Computed properties of Sc2AlN3 (Cmc21)

The starting structure is that of InGa2N3 (Cmc2_1), with In replaced by Al and Ga replaced by Sc.

PBEsol: plane-wave DFT (VASP), gave the structure
PET-OMat-S: machine-learned potential, relaxed for itself
PBE: plane-wave DFT (Quantum ESPRESSO), at the PBEsol geometry

Computing times, on virtual CPUs of a shared server
Method | k-points | One run
PBEsol (VASP) | 5×5×6 | not given
PBE (Quantum ESPRESSO) | 5×5×6 | 3.8 min on 1 CPU
PET-OMat-S | n/a | under 1 s on 1 CPU
One run is the wall time to compute the 12-atom cell from scratch, at fixed geometry with those k-points, plus any analysis of its bands, orbitals and charges, which differs between methods.

The crystal is orthorhombic (Cmc21). Its primitive cell in extended XYZ format, in Å:
12
Lattice="5.3236 -3.068 0 5.3236 3.068 0 0 0 4.4526" pbc="T T T"
N 6.989 -1.989 1.905
N 3.658 -1.989 1.905
N 3.658 1.989 4.131
N 6.989 1.989 4.131
N 5.324 0.875 1.809
N 5.324 -0.875 4.035
Al 5.324 0.995 4.254
Al 5.324 -0.995 2.028
Sc 7.049 -2.005 4.165
Sc 3.599 -2.005 4.165
Sc 3.599 2.005 1.938
Sc 7.049 2.005 1.938

Sc has 5 N at 2.07 to 2.26 Å; Al has 4 N at 1.88 to 2.01 Å.

At 0 K, PBEsol finds no imaginary vibration at the zone centre.

Property | PBEsol | PET-OMat-S | PBE
Band gap (eV) | 0.71 | n/a | 0.82
Formation energy (eV/atom) | −1.721 | −1.645 | n/a
Volume per atom (Å³) | 12.12 | 12.52 | n/a
Bulk modulus (GPa) | 170 | 154 | n/a
Harmonic-mean electron mass (m_e) | 0.478 | n/a | 0.501
Harmonic-mean hole mass (m_e) | 0.41 | n/a | 0.42
Shear modulus (GPa) | 71 | 69 | n/a
Highest TO phonon at Γ (cm⁻¹) | 711 | 693 | n/a

In PBEsol the gap is direct; the valence edge is mainly N p; the conduction edge is mainly Sc d.